Monoclinic PbCSi2O8 from first principles

PbCSi2O8 was modelled from SnGeSi2O8 (C2; itself made from SiO2 by substitution) by replacing Ge by C, then replacing Sn by Pb.

PBE: plane-wave DFT (VASP), gave the structure
PBE0@PBE: hybrid DFT (GPAW), at the PBE geometry
MACE-MPA-0: machine-learned potential, relaxed for itself

Computing times, on virtual CPUs of a shared server
Method | k-points | One run
PBE (VASP) | 6×6×4 | not given
SCAN (VASP) | 6×6×4 | not given
PBE0@PBE (GPAW) | 3×3×2 | 2.5 min on 2 CPUs
MACE-MPA-0 | n/a | under 1 s on 1 CPU
One run is the wall time to compute the 12-atom cell from scratch, at fixed geometry with those k-points, plus any analysis of its bands, orbitals and charges, which differs between methods.

Spin-orbit coupling is left out of the properties listed below, though the crystal holds Pb. The formation energy's elemental references include diamond-cubic C.

The crystal is monoclinic (C2). Its primitive cell in POSCAR format:
PbCSi2O8
1.0
0.0084 -3.2454 3.251
0.0084 -3.2454 -3.251
7.3952 0.0062 0
O Si C Pb
8 2 1 1
Direct
0.2122 0.8193 0.2291
0.7536 0.1657 0.8464
0.1807 0.7878 0.7709
0.3799 0.2843 0.0346
0.8343 0.2464 0.1536
0.2486 0.2782 0.4138
0.7157 0.6201 0.9654
0.7218 0.7514 0.5862
0.8245 0.822 0.7961
0.178 0.1755 0.2039
0.6753 0.3247 0
0.2755 0.7245 0.5

Si has 4 O at 1.63 to 1.66 Å; Pb has 4 O at 2.07 to 2.15 Å; C has 4 O at 1.39 to 1.40 Å.

Property | Method and value
Band gap (eV) | PBE gives 1.47, PBE0@PBE gives 3.83
Formation energy (eV/atom) | PBE gives −1.713
Volume per atom (Å³) | PBE gives 13.00, MACE-MPA-0 gives 12.93
Bulk modulus (GPa) | MACE-MPA-0 gives 45
Harmonic-mean electron mass (m_e) | PBE gives 0.670

In PBE the gap is direct; the valence edge is mainly O p; the conduction edge is mainly O p and Pb s. Local-orbital LDA in the program SIESTA disagrees on the volume per atom, giving 11.60 Å³.

At 0 K, MACE-MPA-0 finds no imaginary vibration in a supercell of 48 atoms.